Relaxed structures: In6NP3As2

One point defect at a time was put into In6NP3As2: In-on-P antisite (site 1 of 3); In vacancy (site 5 of 6); In interstitial. The perfect cell has 24 atoms. Its lattice was held, and the atoms relaxed.

In6NP3As2 (Pm), relaxed in PBEsol:
{"group": "Pm", "cell": {"a": 7.105, "b": 4.098, "c": 10.014, "beta": 90.44}, "sites": [["As", "1a", 0.3217, 0, 0.9093], ["As", "1b", 0.4977, 0.5, 0.2546], ["In", "1a", 0.3313, 0, 0.6467], ["In", "1a", 0.7067, 0, 0.3287], ["In", "1a", 0.9967, 0, 0.0335], ["In", "1b", 0.1278, 0.5, 0.3143], ["In", "1b", 0.5059, 0.5, 0.9964], ["In", "1b", 0.8384, 0.5, 0.6797], ["N", "1a", 0.9981, 0, 0.2519], ["P", "1a", 0.6767, 0, 0.5847], ["P", "1b", 0.1549, 0.5, 0.5674], ["P", "1b", 0.8442, 0.5, 0.9327]]}

In6NP3As2 (Pm), relaxed in HISS:
{"group": "Pm", "cell": {"a": 7.061, "b": 4.094, "c": 9.962, "beta": 90.45}, "sites": [["As", "1a", 0.323, 0, 0.91], ["As", "1b", 0.4993, 0.5, 0.2538], ["In", "1a", 0.3307, 0, 0.6476], ["In", "1a", 0.7052, 0, 0.3289], ["In", "1a", 0.9959, 0, 0.0326], ["In", "1b", 0.1306, 0.5, 0.3155], ["In", "1b", 0.5044, 0.5, 0.9951], ["In", "1b", 0.8376, 0.5, 0.6794], ["N", "1a", 0.9973, 0, 0.2514], ["P", "1a", 0.6766, 0, 0.5851], ["P", "1b", 0.1553, 0.5, 0.5678], ["P", "1b", 0.844, 0.5, 0.9328]]}

In6NP3As2 (Pm), relaxed in HSE06:
{"group": "Pm", "cell": {"a": 7.135, "b": 4.107, "c": 10.055, "beta": 90.29}, "sites": [["As", "1a", 0.3221, 0, 0.9101], ["As", "1b", 0.4981, 0.5, 0.2542], ["In", "1a", 0.3312, 0, 0.6476], ["In", "1a", 0.7067, 0, 0.3288], ["In", "1a", 0.9964, 0, 0.0336], ["In", "1b", 0.1284, 0.5, 0.3145], ["In", "1b", 0.5061, 0.5, 0.9965], ["In", "1b", 0.8384, 0.5, 0.6791], ["N", "1a", 0.9971, 0, 0.2514], ["P", "1a", 0.6763, 0, 0.5846], ["P", "1b", 0.1553, 0.5, 0.5675], ["P", "1b", 0.8438, 0.5, 0.9321]]}

A neutral In-on-P antisite (site 1 of 3) in In6NP3As2 (Pm), 24-atom cell, relaxed in PBEsol:
24
Lattice="0 -8.1952 0 7.1052 -4.0976 -0.027 -0.0381 4.0976 10.0135" pbc="T T T"
In 3.482 -6.146 0.03
P 1.28 -2.049 0.602
P 1.08 -6.146 0.698
As 4.783 -8.219 0.846
As 4.783 -4.074 0.846
In 1.331 -2.049 3.062
In 1.04 -6.146 3.206
In 4.57 -8.336 3.44
In 4.57 -3.956 3.44
P 2.169 -4.107 4.202
P 2.169 0.009 4.202
In 5.984 -6.146 4.311
P 5.926 -2.049 4.387
In 2.04 -4.11 6.785
In 2.04 0.012 6.785
In 6.178 -2.049 6.95
In 6.409 -6.146 6.981
As 3.636 -6.146 7.165
As 3.518 -2.049 7.461
N 0.005 -4.183 7.606
N 0.005 0.085 7.606
In 3.589 -6.146 9.747
In 0.004 -4.147 9.767
In 0.004 0.049 9.767

A neutral In-on-P antisite (site 1 of 3) in In6NP3As2 (Pm), 24-atom cell, relaxed in r2SCAN:
24
Lattice="0 -8.2316 0 7.1343 -4.1158 -0.0257 -0.0364 4.1158 10.0591" pbc="T T T"
In 3.503 -6.174 0.022
P 1.245 -2.058 0.628
P 1.093 -6.174 0.698
As 4.799 -8.256 0.839
As 4.799 -4.091 0.839
In 1.317 -2.058 3.096
In 1.063 -6.174 3.221
In 4.616 -8.365 3.441
In 4.616 -3.983 3.441
P 2.203 -4.123 4.206
P 2.203 0.007 4.206
In 5.999 -6.174 4.354
P 5.962 -2.058 4.392
In 2.057 -4.127 6.802
In 2.057 0.012 6.802
In 6.407 -6.174 7.015
In 6.202 -2.058 6.969
As 3.626 -6.174 7.267
As 3.533 -2.058 7.493
N 0.017 -4.202 7.637
N 0.017 0.086 7.637
In 3.568 -6.174 9.843
In 0.003 -4.156 9.803
In 0.003 0.041 9.803

A neutral In vacancy (site 5 of 6) in In6NP3As2 (Pm), 24-atom cell, spin-polarized, relaxed in PBEsol:
23
Lattice="0 -8.1952 0 7.1052 -4.0976 -0.027 -0.0381 4.0976 10.0135" pbc="T T T"
P 1.087 -6.146 0.612
In 3.214 -2.049 0.567
As 4.784 -8.211 0.744
As 4.784 -4.081 0.744
P 0.759 -2.049 1.05
In 0.966 -6.146 3.139
In 4.497 -8.259 3.401
In 4.497 -4.033 3.401
In 0.691 -2.049 3.689
P 2.071 -4.1 4.152
P 2.071 0.002 4.152
P 5.835 -2.049 4.263
P 5.326 -6.146 4.598
In 2.372 -4.319 6.697
In 2.372 0.222 6.697
As 4.499 -6.146 6.828
In 6.381 -2.049 6.794
As 3.709 -2.049 7.323
N 0.457 -4.531 7.57
N 0.457 0.433 7.57
In 0.082 -4.125 9.582
In 0.082 0.028 9.582
In 3.433 -2.049 9.895

A neutral In vacancy (site 5 of 6) in In6NP3As2 (Pm), 24-atom cell, spin-polarized, relaxed in r2SCAN (doubtful):
23
Lattice="0 -8.2316 0 7.1343 -4.1158 -0.0257 -0.0364 4.1158 10.0591" pbc="T T T"
In 3.299 -2.058 0.538
P 1.061 -6.174 0.596
As 4.794 -8.22 0.754
As 4.794 -4.127 0.754
P 0.847 -2.058 1.051
In 0.958 -6.174 3.147
In 4.509 -8.277 3.422
In 4.509 -4.071 3.422
In 0.713 -2.058 3.699
P 2.072 -4.125 4.169
P 2.072 0.009 4.169
P 5.836 -2.058 4.254
P 5.362 -6.174 4.596
In 2.426 -4.361 6.716
In 2.426 0.245 6.716
As 4.506 -6.174 6.849
In 6.317 -2.058 6.794
As 3.645 -2.058 7.378
N 0.496 -4.674 7.642
N 0.496 0.558 7.642
In 0.074 -4.177 9.659
In 0.074 0.061 9.659
In 3.422 -2.058 9.95

A neutral In interstitial in In6NP3As2 (Pm), 24-atom cell, relaxed in PBEsol:
25
Lattice="0 -8.1952 0 7.1052 -4.0976 -0.027 -0.0381 4.0976 10.0135" pbc="T T T"
In 0.102 -4.45 0.012
P 1.055 -2.169 0.597
As 4.742 -8.07 0.82
P 1.351 -6.407 0.815
As 4.916 -3.924 0.864
In 1.024 -1.982 3.12
In 1.107 -6.142 3.298
In 4.458 -7.99 3.469
In 4.697 -3.954 3.508
P 2.233 -4.002 4.071
P 5.842 -1.793 4.082
P 5.875 -6.06 4.268
P 2.089 -0.021 4.307
In 6.444 -1.667 6.544
In 2.112 -3.699 6.602
In 6.014 -6.431 6.787
In 1.337 0.353 6.834
As 3.393 -6.021 7.343
As 3.488 -1.445 7.251
N 0.119 -3.956 7.457
N 6.856 -4.801 7.891
In 4.949 -3.764 7.904
In 0.055 -4.146 9.614
In 3.552 -1.772 9.885
In 3.43 -6.079 9.975

A neutral In interstitial in In6NP3As2 (Pm), 24-atom cell, relaxed in r2SCAN:
25
Lattice="0 -8.2316 0 7.1343 -4.1158 -0.0257 -0.0364 4.1158 10.0591" pbc="T T T"
P 1.063 -2.154 0.613
As 4.771 -8.119 0.808
P 1.307 -6.408 0.822
As 4.898 -3.972 0.862
In 1.031 -1.979 3.152
In 1.09 -6.142 3.31
In 4.495 -8.029 3.466
In 4.708 -3.97 3.514
P 2.237 -4.009 4.105
P 5.853 -1.806 4.122
P 5.894 -6.081 4.286
P 2.107 0.015 4.287
In 6.504 -1.688 6.582
In 2.106 -3.731 6.651
In 6.05 -6.46 6.814
In 1.4 0.328 6.842
As 3.48 -1.502 7.327
As 3.43 -6.017 7.399
N 0.103 -3.98 7.501
N 6.924 -4.832 7.905
In 5.021 -3.78 7.907
In 0.03 -4.153 9.67
In 3.446 -6.112 10.03
In 3.534 -1.823 9.955
In 0.08 -0.315 10.039

A neutral In interstitial in In6NP3As2 (Pm), 24-atom cell, relaxed in HSE06:
25
Lattice="0 -8.2134 0 7.1352 -4.1067 -0.0179 -0.0252 4.1067 10.0546" pbc="T T T"
In 3.49 -2.007 0.001
P 1.072 -2.137 0.637
As 4.763 -8.098 0.82
P 1.298 -6.38 0.797
As 4.912 -3.978 0.872
In 1.043 -1.984 3.175
In 1.096 -6.154 3.293
In 4.507 -7.998 3.48
In 4.711 -3.965 3.519
P 2.242 -4.029 4.1
P 5.856 -1.798 4.093
P 5.908 -6.06 4.304
P 2.128 0.003 4.306
In 2.119 -3.804 6.645
In 6.484 -1.634 6.553
In 6.093 -6.415 6.831
In 1.337 0.43 6.809
As 3.554 -1.575 7.293
As 3.467 -6.094 7.429
N 0.119 -3.949 7.501
N 6.903 -4.741 7.905
In 4.975 -3.789 7.946
In 0.047 -4.149 9.656
In 3.541 -1.811 9.946
In 0.083 -0.286 10.036
